Computed properties of RuCuAl4 (P21/m)

The starting structure is that of Al2Cu (I4/mmm), with 1/2 of the Cu replaced by Ru in one ordered arrangement.

Method
PBEsol: plane-wave DFT (GPAW), gave the structure
SevenNet-l3i5: machine-learned potential, relaxed for itself

Computing times, on virtual CPUs of a shared server
Method | k-points | One run
PBEsol (GPAW) | 8×6×4 | 1.7 min on 8 CPUs
SevenNet-l3i5 | n/a | under 1 s on 1 CPU
One run is the wall time to compute the 12-atom cell from scratch, at fixed geometry with those k-points, plus any analysis of its bands, orbitals and charges, which differs between methods.

The density of states is a broadened average over interpolated bands, and can be 20% or more from the value at the Fermi level itself.

Structure
The crystal is monoclinic (P21/m). Its primitive cell in POSCAR format:
RuCuAl4
1.0
4.1273 0 -0.1043
0 5.6337 0
-0.2691 0 8.2852
Al Cu Ru
8 2 2
Direct
0.2216 0.5012 0.3657
0.6882 0.5006 0.1389
0.3118 0.4994 0.8611
0.7784 0.4988 0.6343
0.7784 0.0012 0.6343
0.2216 0.9988 0.3657
0.6882 0.9994 0.1389
0.3118 0.0006 0.8611
0.7189 0.25 0.388
0.2811 0.75 0.612
0.8196 0.25 0.8938
0.1804 0.75 0.1062

Properties
Method | Formation energy (eV/atom) | Volume per atom (Å³) | Density of states within 0.4 eV of E_F (states/eV per atom)
PBEsol | −0.233 | 16.04 | 0.41
SevenNet-l3i5 | −0.330 | 16.02 | n/a

It has no band gap in PBEsol, and the states at the Fermi level are mainly Ru d and Al p.

Stability
At 0 K, SevenNet-l3i5 finds it unstable against strain.